Relaxed structures: SrMg2In6

Films of SrMg2In6 with (100) faces were cut to different thicknesses. Each has the bulk's composition, and bare surfaces. Indices refer to the conventional cell of the ordered crystal (Immm). The in-plane lattice was held at the bulk's, and all atoms relaxed.

SrMg2In6 (Immm), relaxed in PBEsol:
{"group": "Immm", "cell": {"a": 4.446, "b": 8.058, "c": 13.542}, "sites": [["In", "4h", 0, 0.1771, 0.5], ["In", "8l", 0, 0.3167, 0.3071], ["Mg", "4j", 0, 0.5, 0.1152], ["Sr", "2a", 0, 0, 0]]}

The (100) surface of SrMg2In6 (Immm), 4.4 Å film, relaxed in r2SCAN:
18
Lattice="13.4889 0 0 0 8.0878 0 0 0 15.2228" pbc="T T F"
In 0 2.602 5.753
In 0 5.486 5.753
In 2.547 1.442 6.592
In 10.942 1.442 6.592
In 2.547 6.646 6.592
In 10.942 6.646 6.592
Sr 6.744 4.044 6.813
Mg 5.048 0 7.305
Mg 8.441 0 7.305
Mg 1.697 4.044 7.918
Mg 11.792 4.044 7.918
Sr 0 0 8.41
In 4.197 2.602 8.631
In 9.292 2.602 8.631
In 4.197 5.486 8.631
In 9.292 5.486 8.631
In 6.744 1.442 9.47
In 6.744 6.646 9.47

The (100) surface of SrMg2In6 (Immm), 4.4 Å film, relaxed in PBEsol:
18
Lattice="13.541 0 0 0 8.0581 0 0 0 15.2228" pbc="T T F"
In 0 2.578 5.728
In 0 5.48 5.728
In 2.584 1.453 6.562
In 10.957 1.453 6.562
In 2.584 6.605 6.562
In 10.957 6.605 6.562
Sr 6.771 4.029 6.942
Mg 5.085 0 7.315
Mg 8.456 0 7.315
Mg 1.685 4.029 7.908
Mg 11.856 4.029 7.908
Sr 0 0 8.281
In 4.186 2.576 8.661
In 9.355 2.576 8.661
In 4.186 5.482 8.661
In 9.355 5.482 8.661
In 6.771 1.451 9.495
In 6.771 6.607 9.495

The (100) surface of SrMg2In6 (Immm), 6.7 Å film, relaxed in r2SCAN (doubtful: the cells may differ in a second way, such as a distortion that only some of them made, so their differences needn't come from the stated change):
27
Lattice="13.4889 0 0 0 8.0878 0 0 0 17.4456" pbc="T T F"
In 0 2.665 6.228
In 0 5.423 6.228
Mg 5.134 0 6.625
Mg 8.355 0 6.625
In 2.567 1.495 6.553
In 10.922 1.495 6.553
Sr 6.744 4.044 6.61
In 2.567 6.593 6.553
In 10.922 6.593 6.553
Sr 0 0 8.723
In 6.744 1.442 8.723
In 4.149 2.598 8.723
In 9.34 2.598 8.723
Mg 1.485 4.044 8.723
Mg 12.004 4.044 8.723
In 4.149 5.49 8.723
In 9.34 5.49 8.723
In 6.744 6.646 8.723
Mg 5.134 0 10.82
Mg 8.355 0 10.82
Sr 6.744 4.044 10.836
In 2.567 1.495 10.893
In 10.922 1.495 10.893
In 2.567 6.593 10.893
In 10.922 6.593 10.893
In 0 2.665 11.218
In 0 5.423 11.218

The (100) surface of SrMg2In6 (Immm), 6.7 Å film, relaxed in PBEsol (doubtful: the cells may differ in a second way, such as a distortion that only some of them made, so their differences needn't come from the stated change):
27
Lattice="13.541 0 0 0 8.0581 0 0 0 17.4456" pbc="T T F"
In 0 2.653 6.246
In 0 5.405 6.246
In 2.548 1.481 6.637
In 10.993 1.481 6.637
In 2.548 6.578 6.637
In 10.993 6.578 6.637
Mg 5.138 0 6.658
Mg 8.403 0 6.658
Sr 6.771 4.029 6.651
Sr 0 0 8.723
In 6.771 1.438 8.723
In 4.19 2.598 8.723
In 9.351 2.598 8.723
Mg 1.496 4.029 8.723
Mg 12.045 4.029 8.723
In 4.19 5.46 8.723
In 9.351 5.46 8.723
In 6.771 6.62 8.723
Mg 5.138 0 10.787
Mg 8.403 0 10.787
In 2.548 1.481 10.808
In 10.993 1.481 10.808
Sr 6.771 4.029 10.795
In 2.548 6.578 10.808
In 10.993 6.578 10.808
In 0 2.653 11.2
In 0 5.405 11.2

The (100) surface of SrMg2In6 (Immm), 8.9 Å film, relaxed in r2SCAN:
36
Lattice="13.4889 0 0 0 8.0878 0 0 0 19.6684" pbc="T T F"
In 0 2.624 5.818
In 0 5.464 5.818
In 2.552 1.447 6.457
In 10.936 1.447 6.457
In 2.552 6.641 6.457
In 10.936 6.641 6.457
Mg 5.125 0 6.812
Mg 8.364 0 6.812
Sr 6.744 4.044 6.827
Mg 1.508 4.044 8.225
Mg 11.981 4.044 8.225
Sr 0 0 8.516
In 4.114 2.557 8.693
In 9.375 2.557 8.693
In 4.114 5.53 8.693
In 9.375 5.53 8.693
In 6.744 1.412 9.071
In 6.744 6.676 9.071
In 0 2.632 10.598
In 0 5.456 10.598
In 2.63 1.486 10.975
In 10.859 1.486 10.975
In 2.63 6.601 10.975
In 10.859 6.601 10.975
Sr 6.744 4.044 11.153
Mg 5.236 0 11.443
Mg 8.252 0 11.443
Sr 0 0 12.842
Mg 1.619 4.044 12.856
Mg 11.87 4.044 12.856
In 4.192 2.597 13.212
In 9.297 2.597 13.212
In 4.192 5.491 13.212
In 9.297 5.491 13.212
In 6.744 1.42 13.851
In 6.744 6.668 13.851

The (100) surface of SrMg2In6 (Immm), 8.9 Å film, relaxed in PBEsol:
36
Lattice="13.541 0 0 0 8.0581 0 0 0 19.6684" pbc="T T F"
In 0 2.608 5.896
In 0 5.45 5.896
In 2.565 1.453 6.539
In 10.976 1.453 6.539
In 2.565 6.605 6.539
In 10.976 6.605 6.539
Mg 5.137 0 6.886
Mg 8.404 0 6.886
Sr 6.771 4.029 6.92
Mg 1.533 4.029 8.255
Mg 12.008 4.029 8.255
Sr 0 0 8.52
In 4.158 2.559 8.735
In 9.383 2.559 8.735
In 4.158 5.499 8.735
In 9.383 5.499 8.735
In 6.771 1.412 9.102
In 6.771 6.646 9.102
In 0 2.617 10.567
In 0 5.441 10.567
In 2.613 1.47 10.934
In 10.928 1.47 10.934
In 2.613 6.588 10.934
In 10.928 6.588 10.934
Sr 6.771 4.029 11.148
Mg 5.238 0 11.413
Mg 8.303 0 11.413
Sr 0 0 12.748
Mg 1.633 4.029 12.782
Mg 11.908 4.029 12.782
In 4.205 2.576 13.129
In 9.336 2.576 13.129
In 4.205 5.482 13.129
In 9.336 5.482 13.129
In 6.771 1.421 13.773
In 6.771 6.637 13.773
